Relaxed structures: In3AsSb2

One point defect at a time was put into In3AsSb2: As-on-In antisite (next to 6 Sb); In interstitial; H interstitial. The perfect cell has 24 atoms. Its lattice was held, and the atoms relaxed.

A neutral As-on-In antisite (next to 6 Sb) in In3AsSb2 (P-3m1), 24-atom cell, relaxed in PBEsol (VASP):
{"group": "P-3m1", "cell": {"a": 8.245, "c": 10.533}, "sites": [["As", "1a", 0, 0, 0], ["As", "1b", 0, 0, 0.5], ["As", "3f", 0, 0.5, 0.5], ["In", "2d", "1/3", "2/3", 0.3515], ["In", "3e", 0, 0.5, 0], ["In", "6i", 0.1667, 0.3334, 0.6476], ["Sb", "2d", "1/3", "2/3", 0.8267], ["Sb", "6i", 0.1629, 0.3259, 0.165]]}

A neutral In interstitial in In3AsSb2 (P-3m1), 24-atom cell, relaxed in PBEsol (VASP):
25
Lattice="4.1223 -7.14 0 4.1223 7.14 0 0 0 10.5329" pbc="T T T"
In 8.04 -0.032 0.241
In 6.066 3.435 0.214
Sb 4.02 -2.038 1.45
Sb 2.283 0.935 1.462
Sb 5.601 0.882 1.741
Sb 4.289 4.851 2.107
In 5.959 -3.693 2.82
In 3.553 -5.049 3.33
In 2.419 -0.989 3.77
In 6.193 -0.964 4.068
In 4.301 2.287 4.101
As 2.312 -3.443 5.192
As 0.232 0.186 5.165
As 6.141 -3.572 5.545
As 4.18 0.029 5.664
In 4.229 4.859 6.442
In 6.538 1.391 6.85
In 4.078 -2.443 7.132
In 1.992 1.204 7.105
Sb 6.449 -1.098 8.521
Sb 4.339 2.599 8.498
Sb 1.719 -1.364 8.735
Sb 4.19 -4.731 9.08
In 4.062 -0.001 9.735
In 2.35 3.732 10.34

A neutral H interstitial in In3AsSb2 (P-3m1), 24-atom cell, relaxed in PBEsol (VASP):
25
Lattice="4.1223 -7.14 0 4.1223 7.14 0 0 0 10.5329" pbc="T T T"
In 0.175 -0.032 0.156
In 2.195 3.461 0.198
Sb 4.003 -2.452 1.694
Sb 6.184 1.303 1.666
Sb 4.539 4.554 1.728
Sb 2.179 1.12 2.077
In 6.441 -1.346 3.161
In 4.033 -4.736 3.684
In 2.125 -1.32 3.9
In 4.279 2.411 3.863
H 4.852 -0.392 4.113
As 6.173 -3.438 5.09
As 8.111 -0.076 5.111
As 2.162 -3.632 5.506
As 4.147 0.008 5.493
In 1.849 1.302 6.522
In 4.048 4.775 6.806
In 4.31 -2.409 6.953
In 6.316 1.061 6.989
Sb 2.075 -1.042 8.527
Sb 3.972 2.273 8.551
Sb 4.366 -4.862 8.774
Sb 6.304 -1.262 8.959
In 2.09 -3.604 10.069
In 4.067 0.004 10.523
